Crystal record: La2Te3 (R-3c)

La2Te3 was modelled from Sc2Te3 (R-3c) by replacing Sc by La.

The geometry is from r2SCAN (our DFT code, 500 eV cutoff) under symmetry constraints. Single-point runs followed with the hybrid HSE06 (our DFT code).

Computing times, on virtual CPUs of a shared AMD EPYC server
Method | k-points | One run
r2SCAN (our DFT code) | 5×5×5 | 89 s on 1 CPU
r2SCAN+D3(BJ) (our DFT code) | 5×5×5 | 71 s on 1 CPU
MVS (VASP) | 5×5×5 | not given
DD-r2SCANH+SOC (our DFT code) | 3×3×3 | 3.1 min on 12 CPUs
HSE06 (our DFT code) | 5×5×5 | 65 s on 8 CPUs
One run is the wall time to compute the 10-atom cell from scratch, at fixed geometry with those k-points, plus any analysis of its bands, orbitals and charges, which differs between methods. One run of DD-r2SCANH+SOC (our DFT code) leaves out the run for its permittivity.

Spin-orbit coupling is left out of the properties listed below, though the crystal holds Te. For the thermal conductivity, force constants were fitted to randomly displaced supercells, with k-meshes of their own, for the phonons' Boltzmann equation with three-phonon, four-phonon and isotope scattering. The crystal is perfect, ordered and at its 0 K volume, and conduction and scattering by electrons are left out. With r2SCAN or PBEsol, half of about 90 measured crystals came within a fifth and nine in ten within a factor of 2, not counting the softest and most anharmonic, for which no value is given. Heat that tunnels between modes is added, by Wigner's formula. A learned potential lacks long-range dipole forces, and is typically 10 to 25% from DFT.

The crystal is trigonal (R-3c). Its primitive cell in extended XYZ format, in Å:
10
Lattice="4.0754 2.3529 7.2443 -4.0754 2.3529 7.2443 0 -4.7058 7.2443" pbc="T T T"
La 0 0 14.143
La 0 0 7.59
La 0 0 18.457
La 0 0 3.276
Te -1.62 -2.353 9.055
Te 1.62 2.353 12.678
Te 2.848 -0.227 9.055
Te -2.848 0.227 12.678
Te -1.228 2.58 9.055
Te 1.228 -2.58 12.678

Property | r2SCAN | HSE06
Band gap (eV) | 2.00 | 2.28
Formation energy (eV/atom) | −1.799 | n/a
Volume per atom (Å³) | 41.68 | n/a
Mean lattice thermal conductivity at 300 K (W/(m K)) | 1.36 | n/a

In r2SCAN the gap is indirect; the valence edge is mainly Te p; the conduction edge is mainly La d. PBEsol in our DFT code disagrees on the mean lattice thermal conductivity at 300 K, giving 0.67 W/(m K). The machine-learned potential PET-MAD-S 1.6 disagrees on the mean lattice thermal conductivity at 300 K, giving 1.76 W/(m K). mBJ in the program VASP has no result, as it failed a test of convergence.

At 0 K, r2SCAN finds no imaginary vibration at the zone centre.